Relaxed structures: Li4CuCl5

One point defect at a time was put into Li4CuCl5: Li vacancy (site 1 of 4); Cl vacancy (site 4 of 5). The perfect cell has 40 atoms. Its lattice was held, and the atoms relaxed.

Li4CuCl5 (R3m), relaxed in r2SCAN (our DFT code):
{"group": "R3m", "cell": {"a": 3.849, "c": 47.015}, "sites": [["Cl", "3a", 0, 0, 0.1509], ["Cl", "3a", 0, 0, 0.3502], ["Cl", "3a", 0, 0, 0.5491], ["Cl", "3a", 0, 0, 0.7508], ["Cl", "3a", 0, 0, 0.9495], ["Cu", "3a", 0, 0, 0.2004], ["Li", "3a", 0, 0, 0.4006], ["Li", "3a", 0, 0, 0.5994], ["Li", "3a", 0, 0, 0.8013], ["Li", "3a", 0, 0, 0.9999]]}

Li4CuCl5 (R3m), relaxed in BEEF-vdW (VASP):
{"group": "R3m", "cell": {"a": 3.897, "c": 47.679}, "sites": [["Cl", "3a", 0, 0, 0.1499], ["Cl", "3a", 0, 0, 0.3503], ["Cl", "3a", 0, 0, 0.5501], ["Cl", "3a", 0, 0, 0.7505], ["Cl", "3a", 0, 0, 0.9501], ["Cu", "3a", 0, 0, 0.1998], ["Li", "3a", 0, 0, 0.0003], ["Li", "3a", 0, 0, 0.4002], ["Li", "3a", 0, 0, 0.6], ["Li", "3a", 0, 0, 0.8008]]}

A neutral Li vacancy (site 1 of 4) in Li4CuCl5 (R3m), 40-atom cell, spin-polarized, relaxed in r2SCAN (our DFT code):
{"group": "R3m", "cell": {"a": 7.697, "c": 47.015}, "sites": [["Cl", "3a", 0, 0, 0.1507], ["Cl", "3a", 0, 0, 0.3489], ["Cl", "3a", 0, 0, 0.5492], ["Cl", "3a", 0, 0, 0.7506], ["Cl", "3a", 0, 0, 0.9414], ["Cl", "9b", 0.0002, 0.5001, 0.1517], ["Cl", "9b", 0.1672, 0.3344, 0.0838], ["Cl", "9b", 0.1673, 0.3346, 0.6822], ["Cl", "9b", 0.1677, 0.3353, 0.2825], ["Cl", "9b", 0.1684, 0.3369, 0.882], ["Cu", "3a", 0, 0, 0.2], ["Cu", "9b", 0.1682, 0.3365, 0.5347], ["Li", "3a", 0, 0, 0.3983], ["Li", "3a", 0, 0, 0.6034], ["Li", "3a", 0, 0, 0.7991], ["Li", "9b", 0.0011, 0.5005, 0.6067], ["Li", "9b", 0.1674, 0.3348, 0.7305], ["Li", "9b", 0.1674, 0.3349, 0.1324], ["Li", "9b", 0.1715, 0.343, 0.3356]]}

A neutral Li vacancy (site 1 of 4) in Li4CuCl5 (R3m), 40-atom cell, spin-polarized, relaxed in PBEsol (our DFT code):
{"group": "R3m", "cell": {"a": 7.642, "c": 46.733}, "sites": [["Cl", "3a", 0, 0, 0.1509], ["Cl", "3a", 0, 0, 0.3489], ["Cl", "3a", 0, 0, 0.5487], ["Cl", "3a", 0, 0, 0.7507], ["Cl", "3a", 0, 0, 0.9398], ["Cl", "9b", 0.0001, 0.5, 0.1521], ["Cl", "9b", 0.1672, 0.3343, 0.084], ["Cl", "9b", 0.168, 0.336, 0.2827], ["Cl", "9b", 0.1685, 0.337, 0.8817], ["Cl", "9b", 0.1686, 0.3373, 0.6822], ["Cu", "3a", 0, 0, 0.1999], ["Cu", "9b", 0.1683, 0.3366, 0.5347], ["Li", "3a", 0, 0, 0.3984], ["Li", "3a", 0, 0, 0.6029], ["Li", "3a", 0, 0, 0.7993], ["Li", "9b", 0.0001, 0.5001, 0.6065], ["Li", "9b", 0.1674, 0.3348, 0.7305], ["Li", "9b", 0.1675, 0.335, 0.1327], ["Li", "9b", 0.1719, 0.3438, 0.3358]]}

A neutral Li vacancy (site 1 of 4) in Li4CuCl5 (R3m), 40-atom cell, spin-polarized, relaxed in BEEF-vdW (VASP):
{"group": "R3m", "cell": {"a": 7.794, "c": 47.679}, "sites": [["Cl", "3a", 0, 0, 0.1495], ["Cl", "3a", 0, 0, 0.3495], ["Cl", "3a", 0, 0, 0.5498], ["Cl", "3a", 0, 0, 0.7502], ["Cl", "3a", 0, 0, 0.9437], ["Cl", "9b", 0.0008, 0.5004, 0.1503], ["Cl", "9b", 0.0033, 0.5016, 0.3494], ["Cl", "9b", 0.1671, 0.3341, 0.0832], ["Cl", "9b", 0.1672, 0.3345, 0.2833], ["Cl", "9b", 0.1681, 0.3362, 0.8821], ["Cu", "3a", 0, 0, 0.1992], ["Cu", "9b", 0.1678, 0.3355, 0.5336], ["Li", "3a", 0, 0, 0.3985], ["Li", "3a", 0, 0, 0.6051], ["Li", "3a", 0, 0, 0.7981], ["Li", "9b", 0.0021, 0.5011, 0.6086], ["Li", "9b", 0.1669, 0.3338, 0.1313], ["Li", "9b", 0.1676, 0.3351, 0.7303], ["Li", "9b", 0.171, 0.3419, 0.3362]]}

A neutral Cl vacancy (site 4 of 5) in Li4CuCl5 (R3m), 40-atom cell, spin-polarized, relaxed in r2SCAN (our DFT code):
{"group": "R3m", "cell": {"a": 7.697, "c": 47.015}, "sites": [["Cl", "3a", 0, 0, 0.0497], ["Cl", "3a", 0, 0, 0.251], ["Cl", "3a", 0, 0, 0.4494], ["Cl", "3a", 0, 0, 0.6504], ["Cl", "9b", 0.0006, 0.5003, 0.651], ["Cl", "9b", 0.0009, 0.5004, 0.85], ["Cl", "9b", 0.0018, 0.5009, 0.4502], ["Cl", "9b", 0.167, 0.3339, 0.3824], ["Cl", "9b", 0.168, 0.3359, 0.5836], ["Cu", "3a", 0, 0, 0.6999], ["Cu", "9b", 0.0011, 0.5006, 0.7005], ["Li", "3a", 0, 0, 0.1005], ["Li", "3a", 0, 0, 0.3015], ["Li", "3a", 0, 0, 0.4998], ["Li", "3a", 0, 0, 0.8982], ["Li", "9b", 0.0004, 0.5002, 0.9004], ["Li", "9b", 0.0111, 0.5056, 0.5007], ["Li", "9b", 0.167, 0.3339, 0.4329], ["Li", "9b", 0.1673, 0.3345, 0.6342]]}

A neutral Cl vacancy (site 4 of 5) in Li4CuCl5 (R3m), 40-atom cell, spin-polarized, relaxed in PBEsol (our DFT code):
{"group": "R3m", "cell": {"a": 7.642, "c": 46.733}, "sites": [["Cl", "3a", 0, 0, 0.0491], ["Cl", "3a", 0, 0, 0.2513], ["Cl", "3a", 0, 0, 0.4491], ["Cl", "3a", 0, 0, 0.6509], ["Cl", "9b", 0.0007, 0.5004, 0.6514], ["Cl", "9b", 0.001, 0.5005, 0.85], ["Cl", "9b", 0.0017, 0.5009, 0.45], ["Cl", "9b", 0.1669, 0.3339, 0.3819], ["Cl", "9b", 0.168, 0.336, 0.5838], ["Cu", "3a", 0, 0, 0.7001], ["Cu", "9b", 0.0009, 0.5004, 0.7007], ["Li", "3a", 0, 0, 0.1], ["Li", "3a", 0, 0, 0.3019], ["Li", "3a", 0, 0, 0.4996], ["Li", "3a", 0, 0, 0.8985], ["Li", "9b", 0.0007, 0.5003, 0.9004], ["Li", "9b", 0.0099, 0.505, 0.5005], ["Li", "9b", 0.167, 0.334, 0.4325], ["Li", "9b", 0.1672, 0.3344, 0.6345]]}

A neutral Cl vacancy (site 4 of 5) in Li4CuCl5 (R3m), 40-atom cell, spin-polarized, relaxed in BEEF-vdW (VASP):
{"group": "R3m", "cell": {"a": 7.794, "c": 47.679}, "sites": [["Cl", "3a", 0, 0, 0.0511], ["Cl", "3a", 0, 0, 0.2508], ["Cl", "3a", 0, 0, 0.4499], ["Cl", "3a", 0, 0, 0.6494], ["Cl", "9b", 0.0002, 0.5001, 0.8503], ["Cl", "9b", 0.0011, 0.5006, 0.65], ["Cl", "9b", 0.0023, 0.5012, 0.4508], ["Cl", "9b", 0.1669, 0.3339, 0.3834], ["Cl", "9b", 0.1678, 0.3356, 0.5831], ["Cu", "3a", 0, 0, 0.6993], ["Cu", "9b", 0.002, 0.501, 0.7], ["Li", "3a", 0, 0, 0.1015], ["Li", "3a", 0, 0, 0.3011], ["Li", "3a", 0, 0, 0.5], ["Li", "3a", 0, 0, 0.8985], ["Li", "9b", 0.0004, 0.5002, 0.9002], ["Li", "9b", 0.0058, 0.5029, 0.5009], ["Li", "9b", 0.1668, 0.3336, 0.4334], ["Li", "9b", 0.1671, 0.3343, 0.6333]]}
